Relaxed structures: Ag7Al3

Films of Ag7Al3 were cut with (001) or (100) faces. Each has the bulk's composition, and bare surfaces. Indices refer to the conventional cell of the ordered crystal (P-1). On the cubic axes of the simpler crystal in which Al and Ag aren't told apart, (001) is of the type {110} and (100) is of the type {511}. The in-plane lattice was held at the bulk's, and all atoms relaxed.

The (001) surface of Ag7Al3 (P-1), 14.0 Å film, relaxed in PBEsol:
20
Lattice="5.6376 0.0073 0 0.0033 4.0839 0 0 0 25.7208" pbc="T T F"
Ag 4.795 2.08 6.596
Al 2.027 2.076 6.75
Ag 0.609 0.032 7.796
Ag 3.404 0.037 7.924
Al 4.772 2.08 9.323
Ag 1.961 2.076 9.434
Ag 0.494 0.032 10.674
Ag 3.342 0.035 10.83
Al 1.96 2.076 12.146
Ag 4.796 2.079 12.18
Ag 0.739 0.033 13.541
Al 3.575 0.036 13.574
Ag 2.193 2.077 14.891
Ag 5.04 2.08 15.047
Ag 3.573 0.036 16.287
Al 0.763 0.032 16.398
Ag 2.131 2.075 17.797
Ag 4.925 2.08 17.925
Al 3.508 0.036 18.971
Ag 0.74 0.032 19.124

The (100) surface of Ag7Al3 (P-1), 7.8 Å film, relaxed in PBEsol:
20
Lattice="7.5036 0.0594 0 -1.3324 5.4781 0 0 0 20.0907" pbc="T T F"
Ag 6.352 1.388 6.711
Ag 5.688 4.149 6.762
Al 3.907 0.561 7.268
Ag 2.994 3.184 7.337
Ag 1.344 0.575 7.765
Al 0.399 3.153 7.947
Al 4.71 5.303 8.89
Ag 5.172 2.464 8.967
Ag 2.056 4.722 9.591
Ag 2.542 1.921 9.938
Ag -0.604 4.408 10.152
Ag -0.118 1.607 10.5
Ag 4.27 3.924 11.124
Al 4.732 1.086 11.201
Al 1.539 3.176 12.143
Ag 1.927 0.276 12.325
Al 6.867 0.349 12.822
Ag 6.448 3.205 12.754
Ag 3.754 2.239 13.329
Ag 3.09 5.001 13.38
